Crystal record: GeSc2S4 (R3m)

This crystal was modelled from GeSb2Te4 (R3m) by replacing Sb by Sc, then replacing Te by S.

How was it computed?
We optimised the atoms and lattice with plane-wave r2SCAN+rVV10, keeping the symmetry. We then ran the hybrid HSE06 and the hybrid HSE03 on the result. For comparison we relaxed it with rVV10.

Computing times, on virtual CPUs of a shared AMD EPYC server
Method | k-points | One run
r2SCAN+rVV10 | 11×11×11 | 2.6 min on 1 CPU
rVV10 | 11×11×11 | 90 s on 1 CPU
HSE06 | 6×6×6 | 37 s on 4 CPUs
HSE03 | 6×6×6 | 38 s on 4 CPUs
One run is the wall time to compute the 7-atom cell from scratch, at fixed geometry with those k-points, plus any analysis of its bands, orbitals and charges, which differs between methods.

The formation energy's elemental references include the S8 molecule. HSE03 is the screened hybrid HSE with about the range that was first printed for it, which is shorter than HSE06's.

Where are the atoms?
The crystal is trigonal (R3m). Its primitive cell in extended XYZ format, in Å:
7
Lattice="3.6622 0 0 -1.8311 -3.1716 0 0 2.1144 -13.1569" pbc="T T T"
Ge 0 0 -0.47
Sc 0 0 -9.444
Sc 0 -2.114 -6.042
S 0 0 -4.805
S 0 -2.114 -1.739
S 1.831 1.057 -10.722
S 1.831 -1.057 -7.765

Sc has 6 S at 2.45 to 2.73 Å; Ge has 3 S at 2.47 Å.

What does the calculation predict?
Property | Method and value
Band gap (eV) | r2SCAN+rVV10 gives 0.46, HSE06 gives 0.86, rVV10 gives 0.25, HSE03 gives 0.70
Formation energy (eV/atom) | r2SCAN+rVV10 gives −1.650, rVV10 gives −1.544
Volume per atom (Å³) | r2SCAN+rVV10 gives 21.83, rVV10 gives 22.17
Harmonic-mean electron mass (m_e) | r2SCAN+rVV10 gives 0.745
Harmonic-mean hole mass (m_e) | r2SCAN+rVV10 gives 1.15
Highest TO phonon at Γ (cm⁻¹) | r2SCAN+rVV10 gives 375, rVV10 gives 349

In r2SCAN+rVV10 the gap is indirect; the valence edge is mainly S p; the conduction edge is mainly Sc d.

What is known of its stability?
At 0 K, r2SCAN+rVV10 finds no imaginary vibration at the zone centre.